Y3Co2Ga (P4/mmm)

This crystal was derived from Sc3Co2Ga (P4/mmm) by replacing Sc by Y.

Structure relaxed by PBEsol in our DFT code. Relaxed separately: the hybrid HSE06 (our DFT code), the machine-learned potential SevenNet-l3i5 and r2SCAN (VASP).

Computing times, on virtual CPUs of a shared AMD EPYC server
Method | k-points | One run
PBEsol (our DFT code) | 11×11×4 | 49 s on 1 CPU
r2SCAN (VASP) | 11×11×4 | not given
HSE03 (our DFT code) | 9×9×3 | 73 s on 8 CPUs
HSE06 (our DFT code) | 9×9×3 | 55 s on 8 CPUs
SevenNet-l3i5 | n/a | under 1 s on 1 CPU
PBEsol+DMFT (w2dynamics) | 12×12×4 | not given
One run is the wall time to compute the 6-atom cell from scratch, at fixed geometry with those k-points, plus any analysis of its bands, orbitals and charges, which differs between methods. DMFT's k-points and times are for primitive cells, which can have fewer atoms, and one run covers its bands and all the iterations of its loop.

HSE06 tends to make a metal's bands too wide and its moments too large, so a GGA is often nearer to measurement. The density of states is a broadened average over interpolated bands, and can be 20% or more from the value at the Fermi level itself. Bulk Y3Co2Ga was computed with parallel spins. At its relaxed geometry under PBEsol, one antiparallel start ends within 15 meV per magnetic atom, so the true order is left open.

Property | PBEsol | HSE06 | SevenNet-l3i5 | r2SCAN
Formation energy (eV/atom) | −0.277 | −0.502 | −0.304 | −0.345
Spin moment per atom (μB) | 0.16 | 0.25 | n/a | 0.19
Volume per atom (Å³) | 19.38 | 21.48 | 20.20 | 20.74
Bulk modulus (GPa) | 83 | 68 | n/a | 72
Density of states at E_F (states/eV per atom) | 0.55 | 0.42 | n/a | 0.47
Shear modulus (GPa) | 37 | 52 | n/a | 47
Debye temperature from elasticity (K) | 297 | 353 | n/a | 333
Highest phonon at Γ (cm⁻¹) | 201 | 184 | 189 | 188

It has no band gap in PBEsol, and the states at the Fermi level are mainly Co d and Y d. It has none in HSE03 or HSE06 either. r2SCAN-L in the program VASP has no result, as it failed a test of convergence. Dynamical mean-field theory (PBEsol+DMFT in w2dynamics; U = 7.3 eV and J = 0.88 eV on Co d) describes the paramagnet at 600 K. Such results depend on U and J. The paramagnet is a Fermi liquid. It has a mass enhancement of 1.8 and no large unscreened d moment.

At 0 K, PBEsol finds no imaginary vibration at the zone centre, though SevenNet-l3i5 finds almost no stiffness against one strain.

The crystal is tetragonal (P4/mmm). Its primitive cell in extended XYZ format, in Å:
6
Lattice="0 2.3712 -2.3712 0 2.3712 2.3712 10.34 0 0" pbc="T T T"
Y 0 0 0
Y 3.251 0 0
Y 7.089 0 0
Co 1.671 2.371 0
Co 8.669 2.371 0
Ga 5.17 2.371 0